Relaxed structures: RbLaO2

One point defect at a time was put into RbLaO2: Rb vacancy; O interstitial. The perfect cell has 28 atoms. Its lattice was held, and the atoms relaxed.

A neutral Rb vacancy in RbLaO2 (R-3m), 28-atom cell, spin-polarized, relaxed in PBE (VASP):
{"group": "R-3", "cell": {"a": 9.937, "c": 19.799}, "sites": [["La", "3b", 0, 0, 0.5], ["La", "18f", 0.0489, 0.2372, 0.1637], ["O", "6c", 0, 0, 0.2239], ["O", "18f", 0.0482, 0.2374, 0.4396], ["O", "18f", 0.049, 0.2478, 0.8908], ["Rb", "18f", 0.055, 0.2488, 0.6671]]}

A neutral O interstitial in RbLaO2 (R-3m), 28-atom cell, relaxed in PBE (VASP):
29
Lattice="3.7559 -4.337 -6.5995 -5.6339 -1.0842 -6.5995 1.878 5.4212 -6.5995" pbc="T T T"
O 0.389 -0.219 -15.348
O -0.681 0.392 -14.586
Rb -0.055 -2.118 -13.174
Rb 1.812 1.067 -13.185
Rb -2.336 1.253 -13.075
O 0.023 -4.327 -11.124
O 0.036 2.145 -11.144
O -1.924 -1.168 -11.026
O 1.919 -1.085 -11.046
O 3.798 2.138 -11.022
O -3.844 2.175 -11.036
La -1.755 3.182 -10.045
La 1.87 -3.283 -9.9
La -3.784 -0.004 -9.856
La 0 -0.035 -9.913
La 1.906 3.242 -9.881
La -1.889 -3.252 -9.833
La 3.734 -0.022 -9.825
O -1.849 1.067 -8.764
O -0.009 -2.199 -8.697
O 3.73 -2.17 -8.658
O -3.812 -2.115 -8.686
O 1.768 1.072 -8.706
O 0.022 4.297 -8.748
Rb 3.669 -4.253 -6.567
Rb -1.885 -1.103 -6.633
Rb 1.853 -1.059 -6.574
Rb -0.155 2.178 -6.619
O -0.008 -0.009 -4.49
